ZrAuZn (I4mm)

This crystal was built from ZrAuCu (I4mm) by replacing Cu by Zn.

Method
PBEsol: plane-wave DFT (our DFT code), gave the structure
SevenNet-0: machine-learned potential, relaxed for itself

Computing times, on virtual CPUs of a shared AMD EPYC server
Method | k-points | One run
PBEsol (our DFT code) | 11×11×11 | 34 s on 1 CPU
r2SCAN (our DFT code) | 11×11×11 | 29 s on 1 CPU
MS-B86bl (VASP) | 11×11×11 | not given
HSE06 (our DFT code) | 10×10×10 | 56 s on 4 CPUs
SevenNet-0 | n/a | under 1 s on 1 CPU
One run is the wall time to compute the 3-atom cell from scratch, at fixed geometry with those k-points, plus any analysis of its bands, orbitals and charges, which differs between methods.

The cell's proportions changed by 30% as it relaxed. The plasma energy is the unscreened one, from the bands' slopes on the Fermi surface, which was sampled on a fine grid of its own, and not on the k-mesh. It is not the plasmon's energy, which is shifted by transitions between bands. Among metals that have been measured, Drude fits to optical data mostly come within 10% of such values for simple and noble metals. They are up to about 40% lower for transition metals and their compounds, and lower still for strongly correlated ones. The mean over directions is a root mean square. Spin-orbit coupling can matter with Au: in tests on metals with 5d elements, it lowered the plasma energy by 5% typically and 17% at most. The product ρλ of resistivity and mean free path follows from the Fermi surface alone, which was sampled on a fine grid of its own, and not on the k-mesh. It assumes one mean free path λ for all electrons, and gives neither ρ nor λ by itself. The smaller it is, the less resistivity a thin film's or wire's surfaces add. As a guide to real films it is rough: among metals that have been measured, fits to resistivity against thickness match it for some, and are larger for most, at times tenfold. The mean over directions is a harmonic one, and can be far from the value in any one direction: here the values in the basal plane and along c differ by a factor of up to 1.6. Spin-orbit coupling can matter with Au: in tests on W and Pt, it raised ρλ by 10 to 25%.

Structure
data_ZrAuZn
_symmetry_space_group_name_H-M 'I4mm'
_symmetry_Int_Tables_number 107
_cell_length_a 3.165
_cell_length_b 3.165
_cell_length_c 10.39
_cell_angle_alpha 90
_cell_angle_beta 90
_cell_angle_gamma 90
loop_
_atom_site_label
_atom_site_fract_x
_atom_site_fract_y
_atom_site_fract_z
Zn1 0 0 0.675
Zr1 0 0 0.9996
Au1 0 0 0.3165

Stability
At 0 K, r2SCAN in our DFT code finds no imaginary vibration at the zone centre, though SevenNet-0 finds almost no stiffness against one strain.

Properties
Property | Method and value
Formation energy (eV/atom) | PBEsol gives −0.400, SevenNet-0 gives −0.450
Volume per atom (Å³) | PBEsol gives 17.34, SevenNet-0 gives 18.13
Drude plasma energy (mean over directions), in eV | PBEsol gives 5.36
Resistivity times mean free path, ρλ (mean over directions), in 10⁻¹⁶ Ω m² | PBEsol gives 8.8

It has no band gap in PBEsol, and the states at the Fermi level are mainly Zr d. It has none in HSE06 either.